Trigonal TiHf2CN2 from first principles

TiHf2CN2 was modelled from TiNb2CN2 (P-3m1; itself made from NbN by substitution) by replacing Nb by Hf.

Method
VASP relaxed the cell in PBEsol, with PBE PAW potentials (C, N, Ti_sv, Hf_pv), a 520 eV cutoff, Gaussian smearing of 0.1 eV. A copy was also relaxed with the machine-learned potential PET-OMat-S.

Computing times, on virtual CPUs of a shared server
Method | k-points | One run
PBEsol (VASP) | 14×14×5 | 73 s on 1 CPU
r2SCAN+rVV10 (VASP) | 14×14×5 | 9.4 min on 1 CPU
PET-OMat-S | n/a | under 1 s on 1 CPU
One run is the wall time to compute the 6-atom cell from scratch, at fixed geometry with those k-points, plus any analysis of its bands, orbitals and charges, which differs between methods.

The formation energy's elemental references include diamond-cubic C. The plasma energy is the unscreened one, from the bands' slopes on the Fermi surface, which was sampled on a fine grid of its own, and not on the k-mesh. It is not the plasmon's energy, which is shifted by transitions between bands. Among metals that have been measured, Drude fits to optical data mostly come within 10% of such values for simple and noble metals. They are up to about 40% lower for transition metals and their compounds, and lower still for strongly correlated ones. The mean over directions is a root mean square. Spin-orbit coupling can matter with Hf: in tests on metals with 5d elements, it lowered the plasma energy by 5% typically and 17% at most. The product ρλ of resistivity and mean free path follows from the Fermi surface alone, which was sampled on a fine grid of its own, and not on the k-mesh. It assumes one mean free path λ for all electrons, and gives neither ρ nor λ by itself. The smaller it is, the less resistivity a thin film's or wire's surfaces add. As a guide to real films it is rough: among metals that have been measured, fits to resistivity against thickness match it for some, and are larger for most, at times tenfold. The mean over directions is a harmonic one. Spin-orbit coupling can matter with Hf: in tests on W and Pt, it raised ρλ by 10 to 25%.

Structure
The crystal is trigonal (P-3m1). Its primitive cell in fractional coordinates:
a, b, c = 3.154, 3.154, 7.65 Å; α, β, γ = 90°, 90°, 120°
C 0 0 0.5
N 0.6667 0.3333 0.8454
N 0.3333 0.6667 0.1546
Ti 0 0 0
Hf 0.6667 0.3333 0.327
Hf 0.3333 0.6667 0.673

Properties
Property | PBEsol | PET-OMat-S
Formation energy (eV/atom) | −1.645 | −1.532
Volume per atom (Å³) | 10.99 | 11.31
Drude plasma energy (mean over directions), in eV | 5.83 | n/a
Resistivity times mean free path, ρλ (mean over directions), in 10⁻¹⁶ Ω m² | 9.69 | n/a

It has no band gap in PBEsol, and the states at the Fermi level are mainly Ti d and Hf d.

Stability
At 0 K, PET-OMat-S finds no imaginary vibration in a supercell of 24 atoms.